Relaxed structures: Ti3TaC

In Ti3TaC, every Ti atom was replaced by Zr, Sn or Hf. Each began in the structure of Ti3TaC, and the atoms and the lattice relaxed within its symmetry.

Ti3TaC (Pm-3m), relaxed in LDA+SOC (our DFT code):
{"group": "Pm-3m", "cell": {"a": 4.141}, "sites": [["C", "1b", 0.5, 0.5, 0.5], ["Ta", "1a", 0, 0, 0], ["Ti", "3c", 0, 0.5, 0.5]]}

Ti3TaC (Pm-3m), relaxed in r2SCAN+D3(BJ)+SOC (our DFT code):
{"group": "Pm-3m", "cell": {"a": 4.193}, "sites": [["C", "1b", 0.5, 0.5, 0.5], ["Ta", "1a", 0, 0, 0], ["Ti", "3c", 0, 0.5, 0.5]]}

Ti3TaC (Pm-3m), relaxed in TM (VASP):
{"group": "Pm-3m", "cell": {"a": 4.206}, "sites": [["C", "1b", 0.5, 0.5, 0.5], ["Ta", "1a", 0, 0, 0], ["Ti", "3c", 0, 0.5, 0.5]]}

Ti3TaC (Pm-3m), relaxed in HISS (our DFT code):
{"group": "Pm-3m", "cell": {"a": 4.199}, "sites": [["C", "1b", 0.5, 0.5, 0.5], ["Ta", "1a", 0, 0, 0], ["Ti", "3c", 0, 0.5, 0.5]]}

Zr3TaC (Pm-3m), relaxed in PBEsol (VASP):
{"group": "Pm-3m", "cell": {"a": 4.509}, "sites": [["C", "1b", 0.5, 0.5, 0.5], ["Ta", "1a", 0, 0, 0], ["Zr", "3c", 0, 0.5, 0.5]]}

Zr3TaC (Pm-3m), relaxed in LDA+SOC (our DFT code):
{"group": "Pm-3m", "cell": {"a": 4.474}, "sites": [["C", "1b", 0.5, 0.5, 0.5], ["Ta", "1a", 0, 0, 0], ["Zr", "3c", 0, 0.5, 0.5]]}

Zr3TaC (Pm-3m), relaxed in r2SCAN+D3(BJ)+SOC (our DFT code):
{"group": "Pm-3m", "cell": {"a": 4.535}, "sites": [["C", "1b", 0.5, 0.5, 0.5], ["Ta", "1a", 0, 0, 0], ["Zr", "3c", 0, 0.5, 0.5]]}

Zr3TaC (Pm-3m), relaxed in TM (VASP):
{"group": "Pm-3m", "cell": {"a": 4.534}, "sites": [["C", "1b", 0.5, 0.5, 0.5], ["Ta", "1a", 0, 0, 0], ["Zr", "3c", 0, 0.5, 0.5]]}

Zr3TaC (Pm-3m), relaxed in HSE06 (our DFT code):
{"group": "Pm-3m", "cell": {"a": 4.539}, "sites": [["C", "1b", 0.5, 0.5, 0.5], ["Ta", "1a", 0, 0, 0], ["Zr", "3c", 0, 0.5, 0.5]]}

Zr3TaC (Pm-3m), relaxed in HISS (our DFT code):
{"group": "Pm-3m", "cell": {"a": 4.542}, "sites": [["C", "1b", 0.5, 0.5, 0.5], ["Ta", "1a", 0, 0, 0], ["Zr", "3c", 0, 0.5, 0.5]]}

Sn3TaC (Pm-3m), unstable to distortion according to a learned potential, relaxed in PBEsol (VASP):
{"group": "Pm-3m", "cell": {"a": 4.594}, "sites": [["C", "1b", 0.5, 0.5, 0.5], ["Sn", "3c", 0, 0.5, 0.5], ["Ta", "1a", 0, 0, 0]]}

Sn3TaC (Pm-3m), unstable to distortion according to a learned potential, relaxed in LDA+SOC (our DFT code):
{"group": "Pm-3m", "cell": {"a": 4.559}, "sites": [["C", "1b", 0.5, 0.5, 0.5], ["Sn", "3c", 0, 0.5, 0.5], ["Ta", "1a", 0, 0, 0]]}

Sn3TaC (Pm-3m), unstable to distortion according to a learned potential, relaxed in r2SCAN+D3(BJ)+SOC (our DFT code):
{"group": "Pm-3m", "cell": {"a": 4.592}, "sites": [["C", "1b", 0.5, 0.5, 0.5], ["Sn", "3c", 0, 0.5, 0.5], ["Ta", "1a", 0, 0, 0]]}

Sn3TaC (Pm-3m), unstable to distortion according to a learned potential, relaxed in TM (VASP):
{"group": "Pm-3m", "cell": {"a": 4.577}, "sites": [["C", "1b", 0.5, 0.5, 0.5], ["Sn", "3c", 0, 0.5, 0.5], ["Ta", "1a", 0, 0, 0]]}

Sn3TaC (Pm-3m), unstable to distortion according to a learned potential, relaxed in HSE06 (our DFT code):
{"group": "Pm-3m", "cell": {"a": 4.61}, "sites": [["C", "1b", 0.5, 0.5, 0.5], ["Sn", "3c", 0, 0.5, 0.5], ["Ta", "1a", 0, 0, 0]]}

Sn3TaC (Pm-3m), unstable to distortion according to a learned potential, relaxed in HISS (our DFT code):
{"group": "Pm-3m", "cell": {"a": 4.585}, "sites": [["C", "1b", 0.5, 0.5, 0.5], ["Sn", "3c", 0, 0.5, 0.5], ["Ta", "1a", 0, 0, 0]]}

Hf3TaC (Pm-3m), relaxed in PBEsol (VASP):
{"group": "Pm-3m", "cell": {"a": 4.454}, "sites": [["C", "1b", 0.5, 0.5, 0.5], ["Hf", "3c", 0, 0.5, 0.5], ["Ta", "1a", 0, 0, 0]]}

Hf3TaC (Pm-3m), relaxed in LDA+SOC (our DFT code):
{"group": "Pm-3m", "cell": {"a": 4.415}, "sites": [["C", "1b", 0.5, 0.5, 0.5], ["Hf", "3c", 0, 0.5, 0.5], ["Ta", "1a", 0, 0, 0]]}

Hf3TaC (Pm-3m), relaxed in r2SCAN+D3(BJ)+SOC (our DFT code):
{"group": "Pm-3m", "cell": {"a": 4.473}, "sites": [["C", "1b", 0.5, 0.5, 0.5], ["Hf", "3c", 0, 0.5, 0.5], ["Ta", "1a", 0, 0, 0]]}

Hf3TaC (Pm-3m), relaxed in HSE06 (our DFT code):
{"group": "Pm-3m", "cell": {"a": 4.501}, "sites": [["C", "1b", 0.5, 0.5, 0.5], ["Hf", "3c", 0, 0.5, 0.5], ["Ta", "1a", 0, 0, 0]]}

Hf3TaC (Pm-3m), relaxed in HISS (our DFT code):
{"group": "Pm-3m", "cell": {"a": 4.5}, "sites": [["C", "1b", 0.5, 0.5, 0.5], ["Hf", "3c", 0, 0.5, 0.5], ["Ta", "1a", 0, 0, 0]]}

Zr3TaC (Pm-3m), held on the lattice of Ti3TaC, relaxed in r2SCAN (our DFT code):
{"group": "Pm-3m", "cell": {"a": 4.216}, "sites": [["C", "1b", 0.5, 0.5, 0.5], ["Ta", "1a", 0, 0, 0], ["Zr", "3c", 0, 0.5, 0.5]]}

Zr3TaC (Pm-3m), held on the lattice of Ti3TaC, relaxed in PBEsol (VASP):
{"group": "Pm-3m", "cell": {"a": 4.18}, "sites": [["C", "1b", 0.5, 0.5, 0.5], ["Ta", "1a", 0, 0, 0], ["Zr", "3c", 0, 0.5, 0.5]]}

Zr3TaC (Pm-3m), held on the lattice of Ti3TaC, relaxed in LDA+SOC (our DFT code):
{"group": "Pm-3m", "cell": {"a": 4.141}, "sites": [["C", "1b", 0.5, 0.5, 0.5], ["Ta", "1a", 0, 0, 0], ["Zr", "3c", 0, 0.5, 0.5]]}

Zr3TaC (Pm-3m), held on the lattice of Ti3TaC, relaxed in r2SCAN+D3(BJ)+SOC (our DFT code):
{"group": "Pm-3m", "cell": {"a": 4.193}, "sites": [["C", "1b", 0.5, 0.5, 0.5], ["Ta", "1a", 0, 0, 0], ["Zr", "3c", 0, 0.5, 0.5]]}

Zr3TaC (Pm-3m), held on the lattice of Ti3TaC, relaxed in TM (VASP):
{"group": "Pm-3m", "cell": {"a": 4.206}, "sites": [["C", "1b", 0.5, 0.5, 0.5], ["Ta", "1a", 0, 0, 0], ["Zr", "3c", 0, 0.5, 0.5]]}

Zr3TaC (Pm-3m), held on the lattice of Ti3TaC, relaxed in HSE06 (our DFT code):
{"group": "Pm-3m", "cell": {"a": 4.205}, "sites": [["C", "1b", 0.5, 0.5, 0.5], ["Ta", "1a", 0, 0, 0], ["Zr", "3c", 0, 0.5, 0.5]]}

Zr3TaC (Pm-3m), held on the lattice of Ti3TaC, relaxed in HISS (our DFT code):
{"group": "Pm-3m", "cell": {"a": 4.199}, "sites": [["C", "1b", 0.5, 0.5, 0.5], ["Ta", "1a", 0, 0, 0], ["Zr", "3c", 0, 0.5, 0.5]]}
